Crystal record: Li2Ag (P6/mmm)

This crystal was built from Li2Pd (P6/mmm) by replacing Pd by Ag.

PBEsol: plane-wave DFT (VASP), gave the structure
PET-OMat-S: machine-learned potential, relaxed for itself
r2SCAN: meta-GGA DFT (GPAW), relaxed for itself
PBE: plane-wave DFT (Quantum ESPRESSO), relaxed for itself

Computing times, on virtual CPUs of a shared server
Method | k-points | One run
PBEsol (VASP) | 10×10×13 | not given
PBE (Quantum ESPRESSO) | 10×10×13 | 2.1 min on 1 CPU
r2SCAN (GPAW) | 10×10×13 | not given
PET-OMat-S | n/a | under 1 s on 1 CPU
One run is the wall time to compute the 3-atom cell from scratch, at fixed geometry with those k-points, plus any analysis of its bands, orbitals and charges, which differs between methods.

The density of states is a broadened average over interpolated bands, and can be 20% or more from the value at the Fermi level itself. The Fermi velocity is from interpolated bands, which at times puts it 10 to 20% too low.

Hexagonal, P6/mmm (No. 191), with a = 4.430 Å, c = 2.757 Å
Li 2d (1/3, 2/3, 1/2)
Ag 1a (0, 0, 0)

Property | PBEsol | PET-OMat-S | r2SCAN | PBE
Formation energy (eV/atom) | −0.152 | −0.181 | n/a | −0.180
Volume per atom (Å³) | 15.61 | 16.27 | 16.27 | 16.34
Bulk modulus (GPa) | 37 | 33 | n/a | n/a
Density of states at E_F (states/eV per atom) | 0.34 | n/a | 0.32 | 0.34
Shear modulus (GPa) | 15 | 13 | n/a | n/a
Debye temperature from elasticity (K) | 249 | 237 | n/a | n/a
Highest phonon at Γ (cm⁻¹) | 408 | 403 | 397 | n/a
Mean Fermi velocity (10⁵ m/s) | 7.8 | n/a | 8.7 | 7.9

It has no band gap in PBEsol, and the states at the Fermi level are mainly Ag p and Li p.

At 0 K, PBEsol finds it unstable, with imaginary vibration at the zone centre (down to 75i cm⁻¹).